Relaxed structures: Sc2Zn3O6

One point defect at a time was put into Sc2Zn3O6: Zn vacancy (site 2 of 3); Zn vacancy (site 3 of 3). The perfect cell has 44 atoms. Its lattice was held, and the atoms relaxed.

A neutral Zn vacancy (site 2 of 3) in Sc2Zn3O6 (R3m), 44-atom cell, spin-polarized, relaxed in r2SCAN:
{"group": "R3m", "cell": {"a": 6.656, "c": 41.716}, "sites": [["O", "3a", 0, 0, 0.0859], ["O", "3a", 0, 0, 0.1885], ["O", "3a", 0, 0, 0.3122], ["O", "3a", 0, 0, 0.6906], ["O", "3a", 0, 0, 0.8037], ["O", "3a", 0, 0, 0.9157], ["O", "9b", 0.0002, 0.5001, 0.0859], ["O", "9b", 0.0007, 0.5003, 0.8044], ["O", "9b", 0.0024, 0.5012, 0.6912], ["O", "9b", 0.1673, 0.3347, 0.5209], ["O", "9b", 0.1683, 0.3366, 0.6435], ["O", "9b", 0.1886, 0.3772, 0.2479], ["Sc", "3a", 0, 0, 0.0011], ["Sc", "3a", 0, 0, 0.1358], ["Sc", "9b", 0.0052, 0.5026, 0.9996], ["Sc", "9b", 0.1668, 0.3336, 0.4696], ["Zn", "3a", 0, 0, 0.7365], ["Zn", "3a", 0, 0, 0.8682], ["Zn", "9b", 0.0008, 0.5004, 0.8683], ["Zn", "9b", 0.1672, 0.3344, 0.0706], ["Zn", "9b", 0.17, 0.3401, 0.5974]]}

A neutral Zn vacancy (site 2 of 3) in Sc2Zn3O6 (R3m), 44-atom cell, spin-polarized, relaxed in PBEsol:
{"group": "R3m", "cell": {"a": 6.639, "c": 41.655}, "sites": [["O", "3a", 0, 0, 0.0857], ["O", "3a", 0, 0, 0.188], ["O", "3a", 0, 0, 0.3127], ["O", "3a", 0, 0, 0.6905], ["O", "3a", 0, 0, 0.8034], ["O", "3a", 0, 0, 0.9162], ["O", "9b", 0.0001, 0.5, 0.0858], ["O", "9b", 0.0005, 0.5003, 0.804], ["O", "9b", 0.0026, 0.5013, 0.691], ["O", "9b", 0.1672, 0.3344, 0.5209], ["O", "9b", 0.168, 0.336, 0.6435], ["O", "9b", 0.1847, 0.3693, 0.2484], ["Sc", "3a", 0, 0, 0.0006], ["Sc", "3a", 0, 0, 0.1358], ["Sc", "9b", 0.004, 0.502, 0.9996], ["Sc", "9b", 0.1667, 0.3335, 0.4698], ["Zn", "3a", 0, 0, 0.7366], ["Zn", "3a", 0, 0, 0.8686], ["Zn", "9b", 0.0023, 0.5011, 0.8692], ["Zn", "9b", 0.1673, 0.3346, 0.0705], ["Zn", "9b", 0.1675, 0.3351, 0.597]]}

A neutral Zn vacancy (site 2 of 3) in Sc2Zn3O6 (R3m), 44-atom cell, spin-polarized, relaxed in r2SCAN+rVV10:
{"group": "R3m", "cell": {"a": 6.647, "c": 41.566}, "sites": [["O", "3a", 0, 0, 0.0842], ["O", "3a", 0, 0, 0.1962], ["O", "3a", 0, 0, 0.3095], ["O", "3a", 0, 0, 0.6882], ["O", "3a", 0, 0, 0.8115], ["O", "3a", 0, 0, 0.9142], ["O", "9b", 0.0009, 0.5004, 0.8122], ["O", "9b", 0.0034, 0.5017, 0.6899], ["O", "9b", 0.0411, 0.5205, 0.0851], ["O", "9b", 0.1667, 0.3333, 0.2474], ["O", "9b", 0.167, 0.334, 0.5289], ["O", "9b", 0.1675, 0.335, 0.6422], ["Sc", "3a", 0, 0, 0.8643], ["Sc", "3a", 0, 0, 0.999], ["Sc", "9b", 0.0002, 0.5001, 0.8637], ["Sc", "9b", 0.1691, 0.3381, 0.3339], ["Zn", "3a", 0, 0, 0.1318], ["Zn", "3a", 0, 0, 0.2635], ["Zn", "9b", 0.0014, 0.5007, 0.2627], ["Zn", "9b", 0.0064, 0.5032, 0.7361], ["Zn", "9b", 0.1674, 0.3348, 0.4648]]}

A neutral Zn vacancy (site 3 of 3) in Sc2Zn3O6 (R3m), 44-atom cell, spin-polarized, relaxed in r2SCAN:
{"group": "R3m", "cell": {"a": 6.656, "c": 41.716}, "sites": [["O", "3a", 0, 0, 0.0845], ["O", "3a", 0, 0, 0.1879], ["O", "3a", 0, 0, 0.3102], ["O", "3a", 0, 0, 0.6906], ["O", "3a", 0, 0, 0.8056], ["O", "3a", 0, 0, 0.9201], ["O", "9b", 0.0001, 0.5, 0.6906], ["O", "9b", 0.0009, 0.5005, 0.3099], ["O", "9b", 0.0009, 0.5005, 0.9165], ["O", "9b", 0.0017, 0.5008, 0.8019], ["O", "9b", 0.0381, 0.5191, 0.1874], ["O", "9b", 0.1674, 0.3348, 0.4189], ["Sc", "3a", 0, 0, 0.0001], ["Sc", "3a", 0, 0, 0.135], ["Sc", "9b", 0.0001, 0.5, 0.137], ["Sc", "9b", 0.0004, 0.5002, 0.0003], ["Zn", "3a", 0, 0, 0.2635], ["Zn", "3a", 0, 0, 0.7374], ["Zn", "9b", 0.0032, 0.5016, 0.8693], ["Zn", "9b", 0.1671, 0.3341, 0.5961], ["Zn", "9b", 0.1675, 0.3349, 0.0708]]}

A neutral Zn vacancy (site 3 of 3) in Sc2Zn3O6 (R3m), 44-atom cell, spin-polarized, relaxed in PBEsol:
{"group": "R3m", "cell": {"a": 6.639, "c": 41.655}, "sites": [["O", "3a", 0, 0, 0.0838], ["O", "3a", 0, 0, 0.1876], ["O", "3a", 0, 0, 0.3104], ["O", "3a", 0, 0, 0.6908], ["O", "3a", 0, 0, 0.8032], ["O", "3a", 0, 0, 0.9211], ["O", "9b", 0.0006, 0.5003, 0.6905], ["O", "9b", 0.0007, 0.5003, 0.9166], ["O", "9b", 0.0015, 0.5008, 0.801], ["O", "9b", 0.0025, 0.5012, 0.3102], ["O", "9b", 0.0338, 0.5169, 0.1872], ["O", "9b", 0.167, 0.334, 0.4184], ["Sc", "3a", 0, 0, 0], ["Sc", "3a", 0, 0, 0.1343], ["Sc", "9b", 0.0002, 0.5001, 0.0006], ["Sc", "9b", 0.0003, 0.5002, 0.1385], ["Zn", "3a", 0, 0, 0.2636], ["Zn", "3a", 0, 0, 0.738], ["Zn", "9b", 0.0009, 0.5005, 0.8691], ["Zn", "9b", 0.1678, 0.3357, 0.5963], ["Zn", "9b", 0.1684, 0.3369, 0.0709]]}

A neutral Zn vacancy (site 3 of 3) in Sc2Zn3O6 (R3m), 44-atom cell, spin-polarized, relaxed in r2SCAN+rVV10:
{"group": "R3m", "cell": {"a": 6.647, "c": 41.566}, "sites": [["O", "3a", 0, 0, 0.0803], ["O", "3a", 0, 0, 0.1946], ["O", "3a", 0, 0, 0.3094], ["O", "3a", 0, 0, 0.6898], ["O", "3a", 0, 0, 0.8121], ["O", "3a", 0, 0, 0.9156], ["O", "9b", 0.0014, 0.5007, 0.9144], ["O", "9b", 0.1667, 0.3334, 0.6427], ["O", "9b", 0.167, 0.3339, 0.0236], ["O", "9b", 0.1672, 0.3344, 0.4168], ["O", "9b", 0.1675, 0.3349, 0.5313], ["O", "9b", 0.1847, 0.3695, 0.1456], ["Sc", "3a", 0, 0, 0.8651], ["Sc", "3a", 0, 0, 0.9999], ["Sc", "9b", 0.0001, 0.5, 0.8628], ["Sc", "9b", 0.1669, 0.3338, 0.3331], ["Zn", "3a", 0, 0, 0.2625], ["Zn", "3a", 0, 0, 0.7366], ["Zn", "9b", 0.0011, 0.5005, 0.7375], ["Zn", "9b", 0.002, 0.501, 0.2625], ["Zn", "9b", 0.1683, 0.3366, 0.4641]]}
